Crystal record: TiAuGa (P-6m2)

This crystal was built from ZrAuGa (P-6m2) by replacing Zr by Ti.

We optimised the atoms and lattice with plane-wave PBEsol in VASP, keeping the symmetry. For comparison we relaxed it with the machine-learned potential PET-MAD-S 1.6 and r2SCAN (VASP).

Computing times, on virtual CPUs of a shared AMD EPYC server
Method | k-points | One run
PBEsol (VASP) | 10×10×6 | not given
r2SCAN (VASP) | 10×10×6 | not given
OFR2 (VASP) | 10×10×6 | not given
PET-MAD-S 1.6 | n/a | under 1 s on 1 CPU
PBEsol+DMFT (w2dynamics) | 14×14×8 | 11 min on 8 CPUs
One run is the wall time to compute the 6-atom cell from scratch, at fixed geometry with those k-points, plus any analysis of its bands, orbitals and charges, which differs between methods. DMFT's k-points and times are for primitive cells, which can have fewer atoms, and one run covers its bands and all the iterations of its loop.

The density of states is a broadened average over interpolated bands, and can be 20% or more from the value at the Fermi level itself.

Formation energy (eV/atom): PBEsol gives −0.482, PET-MAD-S 1.6 gives −0.442, r2SCAN gives −0.474
Volume per atom (Å³): PBEsol gives 16.02, PET-MAD-S 1.6 gives 16.80, r2SCAN gives 16.37
Bulk modulus (GPa): PBEsol gives 147, PET-MAD-S 1.6 gives 129
Density of states within 0.4 eV of E_F (states/eV per atom): PBEsol gives 0.72, r2SCAN gives 0.65
Shear modulus (GPa): PBEsol gives 65, PET-MAD-S 1.6 gives 49
Debye temperature from elasticity (K): PBEsol gives 324, PET-MAD-S 1.6 gives 284

It has no band gap in PBEsol, and the states at the Fermi level are mainly Ti d. Dynamical mean-field theory (PBEsol+DMFT in w2dynamics; U = 3.7 eV and J = 0.57 eV on Ti d) describes the paramagnet at 600 K. Such results depend on U and J. The paramagnet is a Fermi liquid. It has a mass enhancement of 1.3 and no large unscreened d moment.

At 0 K, PBEsol finds no imaginary vibration at the zone centre.

Hexagonal, P-6m2 (No. 187), with a = 4.343 Å, c = 5.885 Å
Ga 2i (2/3, 1/3, 0.263)
Ti 1a (0, 0, 0), 1b (0, 0, 1/2)
Au 2h (1/3, 2/3, 0.245)